Magnetic moments of YFe2B (P6222)

The starting structure is that of YPt2B (P6222), with Pt replaced by Fe.

Method
VASP relaxed the atoms and the lattice in PBE, with PBE PAW potentials (B, Fe_pv, Y_sv), a 520 eV cutoff, Gaussian smearing of 0.1 eV and 6×6×4 k-points along the computed cell's own vectors. The spins are collinear and spin–orbit coupling is left out, so no moment has an orbital part. An atom's moment is the part within a sphere round it, so the atoms' moments needn't add up to the cell's. In a test, such moments on V to Ni lay typically 0.2 to 0.4 μB from measured ordered moments. In a test, a search of spin orders like the one below ended with antiparallel spins for three in four known antiferromagnets, and with parallel ones for seven in eight ferromagnets.

Computing times, on virtual CPUs of a shared Intel Xeon server
Method | k-points | Work | Runs | Total CPU time
PBE (VASP) | 6×6×4 | 1 cell of 12 atoms, relaxed | 6 | 2.2 h
A total includes any relaxation, mostly from another method's geometry, and further runs for band edges, spin states, other properties or references, whose cells and meshes can differ.

The PBE formation energy is against the pure elements, each relaxed by the same method, and has no fitted corrections. In a test on known compounds, such values lay typically 0.05 eV per atom from measured enthalpies, and over 0.18 in one case of ten. It doesn't show whether the crystal is stable against other compounds.

Structure
The crystal is hexagonal (P6222). Its 12-atom cell in extended XYZ format, in Å:
12
Lattice="5.3085 0 0 -2.6543 4.5973 0 0 0 6.8085" pbc="T T T"
B -1.327 2.299 1.135
B 1.327 2.299 5.674
B 2.654 0 3.404
Fe 0.998 0.576 4.539
Fe -1.656 4.021 2.269
Fe 2.654 3.445 0
Fe 4.31 0.576 2.269
Fe 0 1.152 0
Fe 1.656 4.021 4.539
Y 1.327 2.299 2.269
Y -1.327 2.299 4.539
Y 2.654 0 0

Spin moments in μB, in the same order of atoms:
PBE: −0.09 −0.09 −0.09 1.79 1.79 1.79 1.79 1.79 1.79 −0.16 −0.16 −0.16

Results
Net spin moment of the 12-atom cell: PBE gives 9.85 μB
Formation energy: PBE gives −0.161 eV/atom
Volume: PBE gives 13.85 Å³ per atom

In PBE the state given has parallel spins, and no gap or one of under 0.1 eV. Its spins started with sizes of 3 μB on Fe. The crystal was first relaxed from a start with parallel spins, and two other patterns of signs were then tried at that geometry. The first state is the one given. The nearest other had antiparallel spins that cancel, and lay 18 meV per atom of Fe above it. An order that wasn't tried may lie lower. The relaxation kept the symmetry of the atoms and their starting spins. Any distortions of under 0.02 Å were then averaged out.